Tetragonal ScTiMn4 from first principles

This crystal was modelled from ScZrCu4 (P4/mmm) by replacing Zr by Ti, then replacing Cu by Mn.

How was it computed?
We optimised the atoms and lattice with plane-wave PBEsol in GPAW, keeping the symmetry. We then ran LDA (VASP) on the result. For comparison we relaxed it with the machine-learned potential PET-OMat-S.

Computing times, on virtual CPUs of a shared Intel Xeon server
Method | k-points | One run
PBEsol (GPAW) | 11×11×5 | 2.7 min on 8 CPUs
LDA (VASP) | 11×11×5 | not given
r2SCAN (Quantum ESPRESSO) | 11×11×5 | not given
PET-OMat-S | n/a | under 1 s on 1 CPU
PBEsol+DMFT (w2dynamics) | 14×14×4 | not given
One run is the wall time to compute the 6-atom cell from scratch, at fixed geometry with those k-points, plus any analysis of its bands, orbitals and charges, which differs between methods. DMFT's k-points and times are for primitive cells, which can have fewer atoms, and one run covers its bands and all the iterations of its loop.

The cell's proportions changed by 30% as it relaxed. The formation energy's elemental references include antiferromagnetic fcc Mn. The density of states is a broadened average over interpolated bands, and can be 20% or more from the value at the Fermi level itself. The spins were started parallel, and another order may lie lower.

What does the calculation predict?
Formation energy (eV/atom): PBEsol gives −0.069, PET-OMat-S gives −0.088
Spin moment per atom (μB): PBEsol gives 0.23, LDA gives 0.00
Volume per atom (Å³): PBEsol gives 12.83, PET-OMat-S gives 13.30
Bulk modulus (GPa): PET-OMat-S gives 108
Density of states at E_F (states/eV per atom): PBEsol gives 1.03, LDA gives 1.24

It has no band gap in PBEsol, and the states at the Fermi level are mainly Mn d. Dynamical mean-field theory (PBEsol+DMFT in w2dynamics; U = 6 eV and J = 0.76 eV on Mn d; U = 3.7 eV and J = 0.57 eV on Ti d) describes the paramagnet at 600 K. Such results depend on U and J. The paramagnet is a Fermi liquid. It has a mass enhancement of 1.7 and unscreened d moments of up to 0.9 μB.

What is known of its stability?
At 0 K, PET-OMat-S finds no imaginary vibration in a supercell of 24 atoms.

Where are the atoms?
The crystal is tetragonal, P4/mmm (No. 123), with a = 2.851 Å, c = 9.471 Å. Its sites are Sc 1a (0, 0, 0); Mn 2g (0, 0, 0.337), 2h (1/2, 1/2, 0.205); Ti 1d (1/2, 1/2, 1/2).